WMo2VSe8 (P-6m2)

The starting structure is that of MoSe2 (P6_3/mmc), with 1/4 of the Mo replaced by W and 1/4 of the Mo replaced by V in one ordered arrangement.

Method
Structure relaxed by PBE+D3(BJ) in the program GPAW. Also run on that structure: r2SCAN+rVV10 (VASP).

Computing times, on virtual CPUs of a shared server
Method | k-points | One run
PBE+D3(BJ) (GPAW) | 10×10×1 | 2.1 min on 6 CPUs
r2SCAN+rVV10 (VASP) | 10×10×1 | not given
One run is the wall time to compute the 12-atom cell from scratch, at fixed geometry with those k-points, plus any analysis of its bands, orbitals and charges, which differs between methods.

The density of states is a broadened average over interpolated bands, and can be 20% or more from the value at the Fermi level itself. The spins were started parallel, and another order may lie lower. The k-mesh alone can make changes of about 3% in the density of states, so its trend here is hardly resolved.

Structure
Hexagonal, P-6m2 (No. 187), with a = 3.280 Å, c = 25.223 Å
V 1a (0, 0, 0)
Se 2g (0, 0, 0.3142), 2i (2/3, 1/3, 0.0634), 2g (0, 0, 0.1816), 2i (2/3, 1/3, 0.4332)
Mo 2i (2/3, 1/3, 0.2479)
W 1b (0, 0, 1/2)

Properties
Formation energy (eV/atom): PBE+D3(BJ) gives −0.656
Spin moment per atom (μB): PBE+D3(BJ) gives 0.07, r2SCAN+rVV10 gives 0.08
Volume per atom (Å³): PBE+D3(BJ) gives 19.58
Density of states within 0.4 eV of E_F (states/eV per atom): PBE+D3(BJ) gives 0.17, r2SCAN+rVV10 gives 0.11

It has no band gap in PBE+D3(BJ).